Relaxed structures: MnFe3Ni4

In MnFe3Ni4, every Ni atom was replaced by Co, Pd or Pt. Each began in the structure of MnFe3Ni4, and the atoms and the lattice relaxed within its symmetry.

MnFe3Pt4 (I4/mmm), held on the lattice of MnFe3Ni4, spin-polarized, relaxed in PBE (VASP):
{"group": "I4/mmm", "cell": {"a": 5.084, "c": 7.109}, "sites": [["Fe", "2b", 0, 0, 0.5], ["Fe", "4c", 0, 0.5, 0], ["Mn", "2a", 0, 0, 0], ["Pt", "8f", 0.25, 0.25, 0.25]]}
